Hexagonal Mn3Co3AsSbP from first principles

This crystal was modelled from Mn3Ni3AsP2 (P-62m; itself made from MnNiP by substitution) by replacing Ni by Co, then replacing 50% of the P by Sb in an ordered pattern.

We optimised the atoms and lattice with plane-wave PBE, keeping the symmetry. We then ran r2SCAN on the result. For comparison we relaxed it with the machine-learned potential MACE-MPA-0.

Computing times, on virtual CPUs of a shared Intel Xeon (Granite Rapids) server
Method | k-points | One run
PBE | 7×7×9 | 2.1 min on 4 CPUs
r2SCAN | 7×7×9 | 4.4 min on 2 CPUs
MACE-MPA-0 | n/a | under 1 s on 1 CPU
One run is the wall time to compute the 9-atom cell from scratch, at fixed geometry with those k-points, plus any analysis of its bands, orbitals and charges, which differs between methods.

The formation energy's elemental references include antiferromagnetic fcc Mn and orthorhombic P. Bulk Mn3Co3AsSbP was computed with parallel spins. At its relaxed geometry under PBE, the lower of two antiparallel starts ends about 60 meV per magnetic atom higher, and no other order was tried.

The crystal is hexagonal (P-6). Its primitive cell in extended XYZ format, in Å:
9
Lattice="5.3372 3.0815 0 -5.3372 3.0815 0 0 0 3.6089" pbc="T T T"
Sb -1.779 3.081 1.804
P 1.779 3.081 1.804
Mn 3.036 1.995 0
Mn 2.092 4.714 0
Mn 0.209 2.536 0
Co 1.264 0.933 1.804
Co 3.898 3.71 1.804
Co 0.176 4.602 1.804
As 0 0 0

Method | Formation energy (eV/atom) | Spin moment per atom (μB) | Volume per atom (Å³) | Bulk modulus (GPa)
PBE | −0.258 | 1.06 | 13.19 | n/a
MACE-MPA-0 | −0.290 | n/a | 13.30 | 133
r2SCAN | n/a | 1.36 | n/a | n/a

It has no band gap in PBE, and the states at the Fermi level are mainly Co d and Mn d.

At 0 K, MACE-MPA-0 finds no imaginary vibration in a supercell of 72 atoms. Its PBE energy of mixing from Mn3Co3AsP2 and Mn3Co3AsSb2 in the P-62m structure is −13 meV/atom.